Relaxed structures: Pd6NiSn

In Pd6NiSn, a fraction x of the Pd atoms was replaced by Pt. Every composition used one cell of 8 atoms with 6 of these sites, and the atoms and the lattice relaxed.

Pd6NiSn (P4/mmm), relaxed in SOGGA (VASP):
{"group": "P4/mmm", "cell": {"a": 5.486, "c": 3.846}, "sites": [["Ni", "1a", 0, 0, 0], ["Pd", "2f", 0, 0.5, 0], ["Pd", "4k", 0.244, 0.244, 0.5], ["Sn", "1c", 0.5, 0.5, 0]]}

Pd3Pt3NiSn (Amm2), relaxed in PBEsol (VASP):
{"group": "Amm2", "cell": {"a": 3.877, "b": 7.814, "c": 7.825}, "sites": [["Ni", "2a", 0, 0, 0.0024], ["Pd", "2b", 0.5, 0, 0.754], ["Pd", "4d", 0, 0.2498, 0.7497], ["Pt", "2b", 0.5, 0, 0.244], ["Pt", "4e", 0.5, 0.2411, 0.9994], ["Sn", "2a", 0, 0, 0.5015]]}

Pd3Pt3NiSn (Amm2), relaxed in SOGGA (VASP):
{"group": "Amm2", "cell": {"a": 3.863, "b": 7.782, "c": 7.793}, "sites": [["Ni", "2a", 0, 0, 0.0022], ["Pd", "2b", 0.5, 0, 0.754], ["Pd", "4d", 0, 0.25, 0.7498], ["Pt", "2b", 0.5, 0, 0.244], ["Pt", "4e", 0.5, 0.2412, 0.9994], ["Sn", "2a", 0, 0, 0.5015]]}

PdPt5NiSn (Pmmm), relaxed in PBEsol (VASP):
{"group": "Pmmm", "cell": {"a": 3.888, "b": 5.508, "c": 5.584}, "sites": [["Ni", "1a", 0, 0, 0], ["Pd", "1c", 0, 0, 0.5], ["Pt", "1e", 0, 0.5, 0], ["Pt", "4v", 0.5, 0.2432, 0.2426], ["Sn", "1g", 0, 0.5, 0.5]]}

PdPt5NiSn (Pmmm), relaxed in SOGGA (VASP):
{"group": "Pmmm", "cell": {"a": 3.872, "b": 5.488, "c": 5.561}, "sites": [["Ni", "1a", 0, 0, 0], ["Pd", "1c", 0, 0, 0.5], ["Pt", "1e", 0, 0.5, 0], ["Pt", "4v", 0.5, 0.2432, 0.2427], ["Sn", "1g", 0, 0.5, 0.5]]}
